Relaxed structures: TiNbFe4

One point defect at a time was put into TiNbFe4: Fe-on-Ti antisite; Nb-on-Ti antisite; Fe-on-Nb antisite. The perfect cell has 24 atoms. Its lattice was held, and the atoms relaxed.

TiNbFe4 (F-43m), spin-polarized, relaxed in r2SCAN (doubtful):
{"group": "F-43m", "cell": {"a": 6.853}, "sites": [["Fe", "16e", 0.1252, 0.1252, 0.6252], ["Nb", "4c", 0.25, 0.25, 0.25], ["Ti", "4a", 0, 0, 0]]}

TiNbFe4 (F-43m), spin-polarized, relaxed in PBEsol:
{"group": "F-43m", "cell": {"a": 6.646}, "sites": [["Fe", "16e", 0.1256, 0.1256, 0.6256], ["Nb", "4c", 0.25, 0.25, 0.25], ["Ti", "4a", 0, 0, 0]]}

A neutral Fe-on-Ti antisite in TiNbFe4 (F-43m), 24-atom cell, spin-polarized, relaxed in r2SCAN (doubtful):
{"group": "P-43m", "cell": {"a": 6.853}, "sites": [["Fe", "1a", 0, 0, 0], ["Fe", "4e", 0.3751, 0.3751, 0.6249], ["Fe", "12i", 0.1253, 0.1253, 0.6253], ["Nb", "4e", 0.2434, 0.2434, 0.2434], ["Ti", "3c", 0, 0.5, 0.5]]}

A neutral Fe-on-Ti antisite in TiNbFe4 (F-43m), 24-atom cell, spin-polarized, relaxed in PBEsol (doubtful):
{"group": "P-43m", "cell": {"a": 6.646}, "sites": [["Fe", "1a", 0, 0, 0], ["Fe", "4e", 0.3752, 0.3752, 0.6248], ["Fe", "12i", 0.1257, 0.1257, 0.6265], ["Nb", "4e", 0.2417, 0.2417, 0.2417], ["Ti", "3c", 0, 0.5, 0.5]]}

A neutral Nb-on-Ti antisite in TiNbFe4 (F-43m), 24-atom cell, spin-polarized, relaxed in r2SCAN (doubtful):
{"group": "P-43m", "cell": {"a": 6.853}, "sites": [["Fe", "4e", 0.3757, 0.3757, 0.6243], ["Fe", "12i", 0.1265, 0.1265, 0.6233], ["Nb", "1a", 0, 0, 0], ["Nb", "4e", 0.2472, 0.2472, 0.2472], ["Ti", "3c", 0, 0.5, 0.5]]}

A neutral Nb-on-Ti antisite in TiNbFe4 (F-43m), 24-atom cell, spin-polarized, relaxed in PBEsol:
{"group": "P-43m", "cell": {"a": 6.646}, "sites": [["Fe", "4e", 0.3742, 0.3742, 0.6258], ["Fe", "12i", 0.1259, 0.1259, 0.6246], ["Nb", "1a", 0, 0, 0], ["Nb", "4e", 0.2518, 0.2518, 0.2518], ["Ti", "3c", 0, 0.5, 0.5]]}

A neutral Fe-on-Nb antisite in TiNbFe4 (F-43m), 24-atom cell, spin-polarized, relaxed in r2SCAN (doubtful):
{"group": "P-43m", "cell": {"a": 6.853}, "sites": [["Fe", "1a", 0, 0, 0], ["Fe", "4e", 0.3755, 0.3755, 0.3755], ["Fe", "12i", 0.1247, 0.1247, 0.3743], ["Nb", "3c", 0, 0.5, 0.5], ["Ti", "4e", 0.2408, 0.2408, 0.7592]]}

A neutral Fe-on-Nb antisite in TiNbFe4 (F-43m), 24-atom cell, spin-polarized, relaxed in PBEsol:
{"group": "P-43m", "cell": {"a": 6.646}, "sites": [["Fe", "1a", 0, 0, 0], ["Fe", "4e", 0.376, 0.376, 0.376], ["Fe", "12i", 0.1247, 0.1247, 0.3738], ["Nb", "3c", 0, 0.5, 0.5], ["Ti", "4e", 0.2387, 0.2387, 0.7613]]}
